Relaxed structures: SrAl2ZrO6

In SrAl2ZrO6, every Zr atom was replaced by Ti, Hf or Pb. Each began in the structure of SrAl2ZrO6, and the atoms and the lattice relaxed within its symmetry.

SrAl2ZrO6 (P4/mmm), unstable to distortion according to a learned potential, relaxed in PBE (VASP):
{"group": "P4/mmm", "cell": {"a": 3.716, "c": 7.453}, "sites": [["Al", "2g", 0, 0, 0.2461], ["O", "1a", 0, 0, 0], ["O", "1b", 0, 0, 0.5], ["O", "4i", 0, 0.5, 0.2179], ["Sr", "1d", 0.5, 0.5, 0.5], ["Zr", "1c", 0.5, 0.5, 0]]}

SrAl2ZrO6 (P4/mmm), unstable to distortion according to a learned potential, relaxed in revTPSS (VASP):
{"group": "P4/mmm", "cell": {"a": 3.694, "c": 7.403}, "sites": [["Al", "2g", 0, 0, 0.2469], ["O", "1a", 0, 0, 0], ["O", "1b", 0, 0, 0.5], ["O", "4i", 0, 0.5, 0.2185], ["Sr", "1d", 0.5, 0.5, 0.5], ["Zr", "1c", 0.5, 0.5, 0]]}

SrAl2TiO6 (P4/mmm), unstable to distortion according to a learned potential, relaxed in PBE (VASP):
{"group": "P4/mmm", "cell": {"a": 3.7, "c": 7.388}, "sites": [["Al", "2g", 0, 0, 0.2436], ["O", "1a", 0, 0, 0], ["O", "1b", 0, 0, 0.5], ["O", "4i", 0, 0.5, 0.2154], ["Sr", "1d", 0.5, 0.5, 0.5], ["Ti", "1c", 0.5, 0.5, 0]]}

SrAl2HfO6 (P4/mmm), unstable to distortion according to a learned potential, relaxed in PBE (VASP):
{"group": "P4/mmm", "cell": {"a": 3.709, "c": 7.433}, "sites": [["Al", "2g", 0, 0, 0.2453], ["Hf", "1c", 0.5, 0.5, 0], ["O", "1a", 0, 0, 0], ["O", "1b", 0, 0, 0.5], ["O", "4i", 0, 0.5, 0.2161], ["Sr", "1d", 0.5, 0.5, 0.5]]}

SrAl2PbO6 (P4/mmm), unstable to distortion according to a learned potential, relaxed in PBE (VASP):
{"group": "P4/mmm", "cell": {"a": 3.827, "c": 7.62}, "sites": [["Al", "2g", 0, 0, 0.2501], ["O", "1a", 0, 0, 0], ["O", "1b", 0, 0, 0.5], ["O", "4i", 0, 0.5, 0.2444], ["Pb", "1c", 0.5, 0.5, 0], ["Sr", "1d", 0.5, 0.5, 0.5]]}

SrAl2PbO6 (P4/mmm), unstable to distortion according to a learned potential, relaxed in revTPSS (VASP):
{"group": "P4/mmm", "cell": {"a": 3.793, "c": 7.52}, "sites": [["Al", "2g", 0, 0, 0.2495], ["O", "1a", 0, 0, 0], ["O", "1b", 0, 0, 0.5], ["O", "4i", 0, 0.5, 0.2409], ["Pb", "1c", 0.5, 0.5, 0], ["Sr", "1d", 0.5, 0.5, 0.5]]}

SrAl2PbO6 (P4/mmm), unstable to distortion according to a learned potential, relaxed in PBEsol (SIESTA):
{"group": "P4/mmm", "cell": {"a": 3.793, "c": 7.549}, "sites": [["Al", "2g", 0, 0, 0.25], ["O", "1a", 0, 0, 0], ["O", "1b", 0, 0, 0.5], ["O", "4i", 0, 0.5, 0.2442], ["Pb", "1c", 0.5, 0.5, 0], ["Sr", "1d", 0.5, 0.5, 0.5]]}

SrAl2TiO6 (P4/mmm), held on the lattice of SrAl2ZrO6, relaxed in PBE (VASP):
{"group": "P4/mmm", "cell": {"a": 3.716, "c": 7.453}, "sites": [["Al", "2g", 0, 0, 0.2428], ["O", "1a", 0, 0, 0], ["O", "1b", 0, 0, 0.5], ["O", "4i", 0, 0.5, 0.215], ["Sr", "1d", 0.5, 0.5, 0.5], ["Ti", "1c", 0.5, 0.5, 0]]}
